Relaxed structures: TaCo2

Films of TaCo2 with (10-10) faces were cut to different thicknesses. Each has the bulk's composition, and bare surfaces. The in-plane lattice was held at the bulk's, and all atoms relaxed.

The (10-10) surface of TaCo2 (P63/mmc), 4.1 Å film, relaxed in r2SCAN (VASP):
12
Lattice="4.711 0 0 0 7.7067 0 0 0 15.7264" pbc="T T F"
Co 2.356 1.927 6.473
Ta 0 0.478 6.658
Ta 0 3.375 6.658
Co 1.146 5.78 7.313
Co 3.565 5.78 7.313
Co 2.356 0 7.863
Co 2.356 3.853 7.863
Co 1.146 1.927 8.414
Co 3.565 1.927 8.414
Ta 0 4.331 9.069
Ta 0 7.229 9.069
Co 2.356 5.78 9.254

The (10-10) surface of TaCo2 (P63/mmc), 4.1 Å film, relaxed in PBEsol (VASP):
12
Lattice="4.6937 0 0 0 7.6582 0 0 0 15.7264" pbc="T T F"
Co 2.347 1.915 6.483
Ta 0 0.474 6.66
Ta 0 3.355 6.66
Co 1.14 5.744 7.308
Co 3.554 5.744 7.308
Co 2.347 0 7.863
Co 2.347 3.829 7.863
Co 1.14 1.915 8.419
Co 3.554 1.915 8.419
Ta 0 4.304 9.067
Ta 0 7.184 9.067
Co 2.347 5.744 9.244

The (10-10) surface of TaCo2 (P63/mmc), 8.1 Å film, relaxed in r2SCAN (VASP):
24
Lattice="4.711 0 0 0 7.7067 0 0 0 19.7913" pbc="T T F"
Co 2.356 1.927 6.451
Ta 0 0.508 6.679
Ta 0 3.345 6.679
Co 1.109 5.78 7.295
Co 3.602 5.78 7.295
Co 2.356 3.873 7.771
Co 2.356 7.687 7.771
Co 1.181 1.927 8.481
Co 3.53 1.927 8.481
Ta 0 4.349 9.275
Co 2.356 5.78 9.255
Ta 0 7.211 9.275
Ta 2.356 0.496 10.517
Co 0 1.927 10.537
Ta 2.356 3.357 10.517
Co 1.174 5.78 11.311
Co 3.537 5.78 11.311
Co 0 0.019 12.02
Co 0 3.834 12.02
Co 1.246 1.927 12.497
Co 3.465 1.927 12.497
Ta 2.356 4.361 13.112
Ta 2.356 7.199 13.112
Co 0 5.78 13.341

The (10-10) surface of TaCo2 (P63/mmc), 8.1 Å film, relaxed in PBEsol (VASP):
24
Lattice="4.6937 0 0 0 7.6582 0 0 0 19.7913" pbc="T T F"
Co 2.347 1.915 6.465
Ta 0 0.498 6.693
Ta 0 3.331 6.693
Co 1.106 5.744 7.3
Co 3.587 5.744 7.3
Co 2.347 3.847 7.786
Co 2.347 7.64 7.786
Co 1.174 1.915 8.488
Co 3.52 1.915 8.488
Ta 0 4.321 9.277
Co 2.347 5.744 9.258
Ta 0 7.166 9.277
Ta 2.347 0.492 10.514
Co 0 1.915 10.534
Ta 2.347 3.337 10.514
Co 1.173 5.744 11.303
Co 3.521 5.744 11.303
Co 0 0.018 12.005
Co 0 3.811 12.005
Co 1.241 1.915 12.491
Co 3.453 1.915 12.491
Ta 2.347 4.327 13.098
Ta 2.347 7.161 13.098
Co 0 5.744 13.326

The (10-10) surface of TaCo2 (P63/mmc), 12.2 Å film, relaxed in r2SCAN (VASP):
36
Lattice="4.711 0 0 0 7.7067 0 0 0 23.8563" pbc="T T F"
Co 2.356 1.927 6.453
Ta 0 0.519 6.681
Ta 0 3.335 6.681
Co 1.116 5.78 7.262
Co 3.595 5.78 7.262
Co 2.356 3.873 7.784
Co 2.356 7.687 7.784
Co 1.187 1.927 8.489
Co 3.524 1.927 8.489
Co 2.356 5.78 9.213
Ta 0 4.355 9.264
Ta 0 7.205 9.264
Co 0 1.927 10.54
Ta 2.356 0.514 10.569
Ta 2.356 3.34 10.569
Co 1.191 5.78 11.264
Co 3.52 5.78 11.264
Co 0 0 11.928
Co 0 3.853 11.928
Co 1.191 1.927 12.592
Co 3.52 1.927 12.592
Ta 2.356 4.367 13.287
Co 0 5.78 13.316
Ta 2.356 7.193 13.287
Ta 0 0.502 14.593
Co 2.356 1.927 14.643
Ta 0 3.352 14.593
Co 1.187 5.78 15.368
Co 3.524 5.78 15.368
Co 2.356 0.02 16.072
Co 2.356 3.834 16.072
Co 1.116 1.927 16.594
Co 3.595 1.927 16.594
Ta 0 4.372 17.175
Ta 0 7.188 17.175
Co 2.356 5.78 17.403

The (10-10) surface of TaCo2 (P63/mmc), 12.2 Å film, relaxed in PBEsol (VASP):
36
Lattice="4.6937 0 0 0 7.6582 0 0 0 23.8563" pbc="T T F"
Co 2.347 1.915 6.473
Ta 0 0.507 6.701
Ta 0 3.322 6.701
Co 1.112 5.744 7.275
Co 3.581 5.744 7.275
Co 2.347 3.847 7.802
Co 2.347 7.64 7.802
Co 1.18 1.915 8.502
Co 3.514 1.915 8.502
Co 2.347 5.744 9.227
Ta 0 4.325 9.271
Ta 0 7.162 9.271
Co 0 1.915 10.542
Ta 2.347 0.503 10.57
Ta 2.347 3.326 10.57
Co 1.19 5.744 11.267
Co 3.504 5.744 11.267
Co 0 0 11.928
Co 0 3.829 11.928
Co 1.19 1.915 12.59
Co 3.504 1.915 12.59
Ta 2.347 4.332 13.286
Co 0 5.744 13.314
Ta 2.347 7.156 13.286
Ta 0 0.496 14.585
Co 2.347 1.915 14.629
Ta 0 3.333 14.585
Co 1.18 5.744 15.354
Co 3.514 5.744 15.354
Co 2.347 0.018 16.054
Co 2.347 3.811 16.054
Co 1.112 1.915 16.581
Co 3.581 1.915 16.581
Ta 0 4.336 17.156
Ta 0 7.151 17.156
Co 2.347 5.744 17.383
